Relaxed structures: AuIn

A uniaxial stress strained AuIn along [100]. Positive strain is tensile. The atoms and the rest of the lattice relaxed, so that the only stress is the imposed one.

AuIn (Pnma), relaxed in r2SCAN:
{"group": "Pnma", "cell": {"a": 6.857, "b": 3.972, "c": 6.247}, "sites": [["Au", "4c", 0.0181, 0.25, 0.6753], ["In", "4c", 0.1813, 0.25, 0.0935]]}

AuIn (Pnma), relaxed in r2SCAN+SOC:
{"group": "Pnma", "cell": {"a": 6.839, "b": 3.957, "c": 6.226}, "sites": [["Au", "4c", 0.0173, 0.25, 0.6741], ["In", "4c", 0.1805, 0.25, 0.093]]}

AuIn (Pnma), relaxed in HSE06:
{"group": "Pnma", "cell": {"a": 6.934, "b": 4.005, "c": 6.11}, "sites": [["Au", "4c", 0.0235, 0.25, 0.6707], ["In", "4c", 0.1786, 0.25, 0.0992]]}

AuIn (Pnma), +1.2% uniaxial strain along [100], relaxed in r2SCAN:
{"group": "Pnma", "cell": {"a": 6.939, "b": 3.942, "c": 6.239}, "sites": [["Au", "4c", 0.0179, 0.25, 0.6755], ["In", "4c", 0.1821, 0.25, 0.0921]]}

AuIn (Pnma), +1.2% uniaxial strain along [100], relaxed in PBEsol:
{"group": "Pnma", "cell": {"a": 6.871, "b": 3.94, "c": 6.139}, "sites": [["Au", "4c", 0.0214, 0.25, 0.6711], ["In", "4c", 0.1789, 0.25, 0.0956]]}

AuIn (Pnma), +1.2% uniaxial strain along [100], relaxed in r2SCAN+SOC:
{"group": "Pnma", "cell": {"a": 6.921, "b": 3.927, "c": 6.217}, "sites": [["Au", "4c", 0.0171, 0.25, 0.6742], ["In", "4c", 0.1813, 0.25, 0.0915]]}

AuIn (Pnma), +1.2% uniaxial strain along [100], relaxed in HSE06:
{"group": "Pnma", "cell": {"a": 7.017, "b": 3.974, "c": 6.103}, "sites": [["Au", "4c", 0.023, 0.25, 0.6714], ["In", "4c", 0.1801, 0.25, 0.0979]]}

AuIn (Pnma), +2.4% uniaxial strain along [100], relaxed in r2SCAN:
{"group": "Pnma", "cell": {"a": 7.021, "b": 3.862, "c": 6.294}, "sites": [["Au", "4c", 0.0165, 0.25, 0.6762], ["In", "4c", 0.1833, 0.25, 0.087]]}

AuIn (Pnma), +2.4% uniaxial strain along [100], relaxed in PBEsol:
{"group": "Pnma", "cell": {"a": 6.952, "b": 3.901, "c": 6.142}, "sites": [["Au", "4c", 0.021, 0.25, 0.6716], ["In", "4c", 0.1802, 0.25, 0.0936]]}

AuIn (Pnma), +2.4% uniaxial strain along [100], relaxed in r2SCAN+SOC:
{"group": "Pnma", "cell": {"a": 7.003, "b": 3.861, "c": 6.253}, "sites": [["Au", "4c", 0.0162, 0.25, 0.6748], ["In", "4c", 0.1824, 0.25, 0.0877]]}

AuIn (Pnma), +2.4% uniaxial strain along [100], relaxed in HSE06:
{"group": "Pnma", "cell": {"a": 7.1, "b": 3.937, "c": 6.105}, "sites": [["Au", "4c", 0.0223, 0.25, 0.6724], ["In", "4c", 0.1818, 0.25, 0.096]]}

AuIn (Pnma), +3.6% uniaxial strain along [100], relaxed in r2SCAN:
{"group": "Pnma", "cell": {"a": 7.103, "b": 3.831, "c": 6.273}, "sites": [["Au", "4c", 0.0165, 0.25, 0.6766], ["In", "4c", 0.1847, 0.25, 0.0862]]}

AuIn (Pnma), +3.6% uniaxial strain along [100], relaxed in PBEsol:
{"group": "Pnma", "cell": {"a": 7.034, "b": 3.801, "c": 6.219}, "sites": [["Au", "4c", 0.0188, 0.25, 0.6729], ["In", "4c", 0.1821, 0.25, 0.0873]]}

AuIn (Pnma), +3.6% uniaxial strain along [100], relaxed in r2SCAN+SOC:
{"group": "Pnma", "cell": {"a": 7.085, "b": 3.824, "c": 6.245}, "sites": [["Au", "4c", 0.0161, 0.25, 0.6753], ["In", "4c", 0.1838, 0.25, 0.0863]]}

AuIn (Pnma), +3.6% uniaxial strain along [100], relaxed in HSE06:
{"group": "Pnma", "cell": {"a": 7.183, "b": 3.92, "c": 6.09}, "sites": [["Au", "4c", 0.0222, 0.25, 0.6732], ["In", "4c", 0.1832, 0.25, 0.0954]]}

AuIn (Pnma), +3.6% uniaxial strain along [100], other dimensions held, relaxed in r2SCAN:
{"group": "Pnma", "cell": {"a": 7.103, "b": 3.972, "c": 6.247}, "sites": [["Au", "4c", 0.016, 0.25, 0.6767], ["In", "4c", 0.1844, 0.25, 0.0914]]}

AuIn (Pnma), +3.6% uniaxial strain along [100], other dimensions held, relaxed in PBEsol:
{"group": "Pnma", "cell": {"a": 7.034, "b": 3.978, "c": 6.132}, "sites": [["Au", "4c", 0.0207, 0.25, 0.6717], ["In", "4c", 0.1811, 0.25, 0.0961]]}

AuIn (Pnma), +3.6% uniaxial strain along [100], other dimensions held, relaxed in r2SCAN+SOC:
{"group": "Pnma", "cell": {"a": 7.085, "b": 3.956, "c": 6.227}, "sites": [["Au", "4c", 0.0152, 0.25, 0.6751], ["In", "4c", 0.1834, 0.25, 0.0909]]}

AuIn (Pnma), +3.6% uniaxial strain along [100], other dimensions held, relaxed in HSE06:
{"group": "Pnma", "cell": {"a": 7.183, "b": 4.005, "c": 6.11}, "sites": [["Au", "4c", 0.0214, 0.25, 0.6725], ["In", "4c", 0.1828, 0.25, 0.0977]]}
